Triclinic Al2Ti4O11 from first principles

Al2Ti4O11 was derived from Al2Si4O11 (P-1) by replacing Si by Ti.

Method
We optimised the atoms and lattice with plane-wave rVV10 in our DFT code, keeping the symmetry. We then ran LDA+U (VASP; U = 4.2 eV on Ti d) on the result. For comparison we relaxed it with the hybrid HSE06+D3(BJ) (our DFT code).

Computing times, on virtual CPUs of a shared AMD EPYC server
Method | k-points | One run
rVV10 (our DFT code) | 5×5×3 | 49 s on 1 CPU
LDA+U (VASP) | 5×5×3 | not given
r2SCAN+D3(BJ) (our DFT code) | 5×5×3 | 41 s on 1 CPU
SCAN+rVV10 (VASP) | 5×5×3 | not given
HSE06+D3(BJ) (our DFT code) | 3×3×2 | 54 s on 1 CPU
One run is the wall time to compute the 17-atom cell from scratch, at fixed geometry with those k-points, plus any analysis of its bands, orbitals and charges, which differs between methods. Semilocal runs correct the energies, forces and stresses of HSE06+D3(BJ) (our DFT code) for a coarse k-mesh, and a single run's time leaves them out.

HSE06+D3(BJ) (our DFT code): In tests on layered crystals, this functional made a layer's own lattice about 1% too small, and put the layers about 3% too close. The HSE06+D3(BJ) k-mesh is coarse, which can put its gap about 0.05 eV off. The geometry comes from the rVV10 functional, which tends to make lattice constants too large, by up to about 3%.

Structure
data_Al2Ti4O11
_symmetry_space_group_name_H-M 'P-1'
_symmetry_Int_Tables_number 2
_cell_length_a 5.399
_cell_length_b 5.591
_cell_length_c 9.022
_cell_angle_alpha 86.83
_cell_angle_beta 82.08
_cell_angle_gamma 61.47
loop_
_atom_site_label
_atom_site_fract_x
_atom_site_fract_y
_atom_site_fract_z
O1 0 0 0
O2 0.2092 0.7954 0.3837
O3 0.3965 0.4859 0.1203
O4 0.4473 0.1951 0.4123
O5 0.1406 0.4564 0.6789
O6 0.5065 0.0435 0.8615
Al1 0.6367 0.1786 0.0009
Ti1 0.2193 0.4978 0.3079
Ti2 0.4846 0.1454 0.6591

Properties
Method | Band gap (eV) | Formation energy (eV/atom) | Volume per atom (Å³) | Bulk modulus (GPa)
rVV10 | 2.51 | −3.086 | 13.94 | 43
HSE06+D3(BJ) | 4.27 | −3.004 | 13.13 | 45
LDA+U | 2.82 | n/a | n/a | n/a

In rVV10 the gap is indirect; the valence edge is mainly O p; the conduction edge is mainly Ti d. The machine-learned potential SevenNet-l3i5+D3(BJ) disagrees on the bulk modulus, giving 22 GPa. TASK in the program GPAW has no result, as it didn't converge within the allowed steps. The hybrid MN15 in the program VASP has no result, as it failed a test of convergence.

Stability
At 0 K, rVV10 finds no imaginary vibration at the zone centre.